Tetragonal UNiBi2 from first principles

UNiBi2 was modelled from UNiSb2 (P4/nmm) by replacing Sb by Bi.

Method
We optimised the atoms and lattice with plane-wave PBEsol in our DFT code, keeping the symmetry. We then ran the hybrid HSE06 (our DFT code) on the result.

Computing times, on virtual CPUs of a shared AMD EPYC server
Method | k-points | One run
PBEsol (our DFT code) | 9×9×4 | 2.1 min on 2 CPUs
r2SCAN+SOC (VASP) | 9×9×4 | not given
r2SCAN (VASP) | 9×9×4 | not given
HSE06 (our DFT code) | 7×7×3 | 2.2 min on 12 CPUs
One run is the wall time to compute the 8-atom cell from scratch, at fixed geometry with those k-points, plus any analysis of its bands, orbitals and charges, which differs between methods.

In compounds of U, Np and Pu the orbital moment opposes the spin and is usually the larger, so a spin moment doesn't compare with a measured moment. Several 5f metals to which DFT gives moments, such as δ-Pu and UAl2, really have no magnetic order. Spin-orbit coupling is strong in a 5f shell, and a method leaves it out unless its name or settings say otherwise. Spin-orbit coupling splits 5f bands by about 1 eV, so the gaps, masses and densities of states of a method without it are rough. PBEsol: Without a Hubbard U, the 5f levels lie too near the Fermi level, and PBEsol's volumes for magnetic 5f compounds are typically 4 to 5% below the measured ones. HSE06: A partly filled 5f shell can settle in one of several states, which need not be the lowest, nor the same in every cell. HSE06 tends to make a metal's bands too wide and its moments too large, so a GGA is often nearer to measurement. The density of states is a broadened average over interpolated bands, and can be 20% or more from the value at the Fermi level itself. Bulk UNiBi2 was computed with parallel spins. At its relaxed geometry under PBEsol, the lower of two antiparallel starts ends about 35 meV per magnetic atom lower, so the moment, gap and stability given are not the ground state's.

Structure
The crystal is tetragonal (P4/nmm). Its primitive cell in extended XYZ format, in Å:
8
Lattice="4.4866 0 0 0 4.4866 0 0 0 8.9278" pbc="T T T"
Ni 0 0 0
Ni 2.243 2.243 0
Bi 0 0 4.464
Bi 2.243 2.243 4.464
Bi 2.243 0 7.416
Bi 0 2.243 1.512
U 2.243 0 1.882
U 0 2.243 7.046

Stability
At 0 K, PBEsol finds it unstable in this magnetic order.

Properties
Property | PBEsol | HSE06
Formation energy (eV/atom) | −0.027 | n/a
Spin moment per atom (μB) | 0.45 | 0.58
Volume per atom (Å³) | 22.46 | n/a
Density of states at E_F (states/eV per atom) | 2.25 | 0.46

It has no band gap in PBEsol, and the states at the Fermi level are mainly U f. It has none in HSE06 either. BEEF-vdW in the program VASP disagrees on the volume per atom, giving 24.80 Å³. The hybrid HSE06 in the program VASP has no result, as it failed a test of convergence.